Na2V3SeO8 (R-3m)

The starting structure is that of Li2Mn3TeO8 (R-3m), with Mn replaced by V, Te replaced by Se, and Li replaced by Na.

VASP relaxed the atoms and the lattice in PBE+U, with PBE PAW potentials (O, Na_pv, V_pv, Se), a 520 eV cutoff, Gaussian smearing of 0.05 eV, U = 3.25 eV on V d and 5×5×5 k-points along the computed cell's own vectors. r2SCAN was run once at that geometry, with no U, from the same starting spins. The spins are collinear and spin–orbit coupling is left out, so no moment has an orbital part. An atom's moment is the part within a sphere round it, so the atoms' moments needn't add up to the cell's. In a test, such moments on V to Ni lay typically 0.2 to 0.4 μB from measured ordered moments. In a test, a search of spin orders like the one below ended with antiparallel spins for three in four known antiferromagnets, and with parallel ones for seven in eight ferromagnets.

Computing times, on virtual CPUs of a shared Intel Xeon server
Method | k-points | Work | Runs | Total CPU time
PBE+U (VASP) | 5×5×5 | 1 cell of 14 atoms, relaxed | 6 | 2.9 h
r2SCAN (VASP) | 5×5×5 | 1 cell of 14 atoms, fixed geometry | 1 | 30 min
A total includes any relaxation, mostly from another method's geometry, and further runs for band edges, spin states, other properties or references, whose cells and meshes can differ.

A machine-learned potential finds that the relaxed structure, once disturbed, distorts and gains about 37 meV per atom or more. The PBE+U formation energy is against the pure elements, each relaxed by the same method but with no U on V. It includes the fitted corrections of Wang et al. (2021) that the Materials Project uses: −0.687 eV for each O and −1.700 eV for each V. In a test on known compounds, such values lay typically 0.05 eV per atom from measured enthalpies, and over 0.18 in one case of ten. It doesn't show whether the crystal is stable against other compounds.

The crystal is trigonal, R-3m (No. 166, hexagonal axes), with a = 6.216 Å, c = 15.290 Å. These and the sites are of the conventional cell, and the computed one has 14 atoms.

Element | Site | Position | Spin moment in PBE+U (μB) | Spin moment in r2SCAN (μB)
O | 6c | 0, 0, 0.2718 | −0.04 | −0.08
O | 18h | 0.1916, 0.3833, 0.0796 | −0.09 | −0.06
Na | 6c | 0, 0, 0.1290 | 0.00 | 0.00
V | 9e | 0, 1/2, 0 | 1.79 | 1.71
Se | 3b | 0, 0, 1/2 | 0.00 | 0.03

Property | Method and value
Net spin moment of the 14-atom cell | PBE+U gives 5.00 μB, r2SCAN gives 5.00 μB
Formation energy | PBE+U gives −2.088 eV/atom
Volume | PBE+U gives 12.18 Å³ per atom

In PBE+U the state given has parallel spins, and a gap at the computed k-points. Its spins started with sizes of 3 μB on V. The crystal was first relaxed from a start with parallel spins, and two other patterns of signs were then tried at that geometry. The first state is the one given. The nearest other had antiparallel spins that don't cancel, with a net moment of 1.31 μB for this cell, and lay 68 meV per atom of V above it. An order that wasn't tried may lie lower. The relaxation kept the symmetry of the atoms and their starting spins. Any distortions of under 0.02 Å were then averaged out.